Relaxed structures: HHgCl3

Hydrostatic pressure was applied to HHgCl3. The atoms and the lattice relaxed at each pressure.

HHgCl3 (P-1), relaxed in rVV10 (our DFT code):
{"group": "P-1", "cell": {"a": 3.962, "b": 7.36, "c": 8.847, "alpha": 78.65, "beta": 80.91, "gamma": 78.35}, "sites": [["Cl", "2i", 0.0721, 0.2495, 0.4727], ["Cl", "2i", 0.2872, 0.9375, 0.8215], ["Cl", "2i", 0.318, 0.446, 0.8331], ["H", "2i", 0.1358, 0.6277, 0.6153], ["Hg", "2i", 0.1965, 0.8059, 0.1731]]}

HHgCl3 (P-1), relaxed in r2SCAN+D3(BJ) (our DFT code):
{"group": "P-1", "cell": {"a": 3.94, "b": 7.409, "c": 8.933, "alpha": 78.83, "beta": 81.79, "gamma": 77.55}, "sites": [["Cl", "2i", 0.0718, 0.2496, 0.4763], ["Cl", "2i", 0.2841, 0.9401, 0.8257], ["Cl", "2i", 0.3282, 0.4401, 0.8293], ["H", "2i", 0.1393, 0.6284, 0.6095], ["Hg", "2i", 0.192, 0.8074, 0.1725]]}

HHgCl3 (P-1), relaxed in LDA (Quantum ESPRESSO):
{"group": "P-1", "cell": {"a": 3.839, "b": 7.156, "c": 8.419, "alpha": 76.97, "beta": 80.6, "gamma": 79.64}, "sites": [["Cl", "2i", 0.056, 0.2534, 0.4696], ["Cl", "2i", 0.2913, 0.939, 0.8207], ["Cl", "2i", 0.3202, 0.442, 0.8327], ["H", "2i", 0.1529, 0.6147, 0.6286], ["Hg", "2i", 0.1975, 0.8089, 0.1811]]}

HHgCl3 (P-1), relaxed in r2SCAN+D4 (our DFT code):
{"group": "P-1", "cell": {"a": 3.952, "b": 7.446, "c": 8.977, "alpha": 78.71, "beta": 81.83, "gamma": 77.42}, "sites": [["Cl", "2i", 0.0689, 0.2497, 0.4766], ["Cl", "2i", 0.2838, 0.9408, 0.8262], ["Cl", "2i", 0.3297, 0.4388, 0.8288], ["H", "2i", 0.1418, 0.6281, 0.6085], ["Hg", "2i", 0.1913, 0.8077, 0.1726]]}

HHgCl3 (P-1), relaxed in SCAN+rVV10 (VASP):
{"group": "P-1", "cell": {"a": 3.92, "b": 7.327, "c": 8.875, "alpha": 78.67, "beta": 81.35, "gamma": 78.05}, "sites": [["Cl", "2i", 0.0748, 0.2519, 0.4728], ["Cl", "2i", 0.2772, 0.9344, 0.8222], ["Cl", "2i", 0.3282, 0.4391, 0.8311], ["H", "2i", 0.1369, 0.625, 0.6119], ["Hg", "2i", 0.1965, 0.8112, 0.1744]]}

HHgCl3 (P-1), at 1.5 GPa, relaxed in HSE06+D3 (VASP):
{"group": "P-1", "cell": {"a": 3.898, "b": 7.219, "c": 8.743, "alpha": 79.2, "beta": 81.12, "gamma": 77.68}, "sites": [["Cl", "2i", 0.0837, 0.2481, 0.4747], ["Cl", "2i", 0.2875, 0.9368, 0.8238], ["Cl", "2i", 0.3186, 0.4467, 0.8298], ["H", "2i", 0.1282, 0.6296, 0.6123], ["Hg", "2i", 0.1951, 0.8053, 0.1736]]}

HHgCl3 (P-1), at 1.5 GPa, relaxed in rVV10 (our DFT code):
{"group": "P-1", "cell": {"a": 3.86, "b": 7.14, "c": 8.467, "alpha": 78.53, "beta": 80.57, "gamma": 81.25}, "sites": [["Cl", "2i", 0.0851, 0.2518, 0.4703], ["Cl", "2i", 0.287, 0.9321, 0.8178], ["Cl", "2i", 0.3144, 0.4498, 0.8353], ["H", "2i", 0.1261, 0.6259, 0.6206], ["Hg", "2i", 0.1997, 0.8061, 0.1742]]}

HHgCl3 (P-1), at 1.5 GPa, relaxed in r2SCAN+D3(BJ) (our DFT code):
{"group": "P-1", "cell": {"a": 3.822, "b": 7.131, "c": 8.518, "alpha": 78.85, "beta": 81.59, "gamma": 80.04}, "sites": [["Cl", "2i", 0.0927, 0.2507, 0.4742], ["Cl", "2i", 0.2809, 0.9322, 0.8218], ["Cl", "2i", 0.3184, 0.4465, 0.832], ["H", "2i", 0.1199, 0.6272, 0.6171], ["Hg", "2i", 0.1991, 0.8075, 0.1747]]}

HHgCl3 (P-1), at 1.5 GPa, relaxed in r2SCAN+D4 (our DFT code):
{"group": "P-1", "cell": {"a": 3.83, "b": 7.151, "c": 8.544, "alpha": 78.91, "beta": 81.4, "gamma": 79.94}, "sites": [["Cl", "2i", 0.0855, 0.2505, 0.4743], ["Cl", "2i", 0.2841, 0.9342, 0.8219], ["Cl", "2i", 0.3217, 0.4469, 0.8318], ["H", "2i", 0.1277, 0.6274, 0.6157], ["Hg", "2i", 0.1957, 0.8064, 0.1737]]}

HHgCl3 (P-1), at 3 GPa, relaxed in HSE06+D3 (VASP):
{"group": "P-1", "cell": {"a": 3.809, "b": 7.043, "c": 8.419, "alpha": 79.03, "beta": 80.72, "gamma": 79.99}, "sites": [["Cl", "2i", 0.087, 0.2492, 0.4731], ["Cl", "2i", 0.2899, 0.9339, 0.8208], ["Cl", "2i", 0.3169, 0.4503, 0.8318], ["H", "2i", 0.1262, 0.6278, 0.6164], ["Hg", "2i", 0.1955, 0.8045, 0.1739]]}

HHgCl3 (P-1), at 3 GPa, relaxed in rVV10 (our DFT code):
{"group": "P-1", "cell": {"a": 3.799, "b": 7.027, "c": 8.183, "alpha": 78.22, "beta": 80.27, "gamma": 83.99}, "sites": [["Cl", "2i", 0.0844, 0.253, 0.4688], ["Cl", "2i", 0.2948, 0.9311, 0.8151], ["Cl", "2i", 0.3109, 0.4516, 0.8367], ["H", "2i", 0.1265, 0.6247, 0.6245], ["Hg", "2i", 0.1995, 0.805, 0.1737]]}

HHgCl3 (P-1), at 3 GPa, relaxed in r2SCAN+D3(BJ) (our DFT code):
{"group": "P-1", "cell": {"a": 3.751, "b": 6.996, "c": 8.248, "alpha": 78.33, "beta": 81.26, "gamma": 82.22}, "sites": [["Cl", "2i", 0.095, 0.2528, 0.472], ["Cl", "2i", 0.2815, 0.9285, 0.8194], ["Cl", "2i", 0.3137, 0.4478, 0.8344], ["H", "2i", 0.1172, 0.6242, 0.6231], ["Hg", "2i", 0.2029, 0.8084, 0.1767]]}

HHgCl3 (P-1), at 3 GPa, relaxed in r2SCAN+D4 (our DFT code):
{"group": "P-1", "cell": {"a": 3.758, "b": 7.01, "c": 8.269, "alpha": 78.3, "beta": 81.09, "gamma": 82.14}, "sites": [["Cl", "2i", 0.0913, 0.2529, 0.4719], ["Cl", "2i", 0.2824, 0.9295, 0.8193], ["Cl", "2i", 0.3153, 0.4474, 0.8343], ["H", "2i", 0.1208, 0.6241, 0.6223], ["Hg", "2i", 0.2015, 0.8081, 0.1761]]}

HHgCl3 (P-1), at 3 GPa, relaxed in SCAN+rVV10 (VASP):
{"group": "P-1", "cell": {"a": 3.739, "b": 6.976, "c": 8.235, "alpha": 78.31, "beta": 81.13, "gamma": 82.24}, "sites": [["Cl", "2i", 0.0984, 0.2546, 0.4715], ["Cl", "2i", 0.2746, 0.9257, 0.8179], ["Cl", "2i", 0.3128, 0.4475, 0.8351], ["H", "2i", 0.1144, 0.6223, 0.6228], ["Hg", "2i", 0.2075, 0.8102, 0.1769]]}
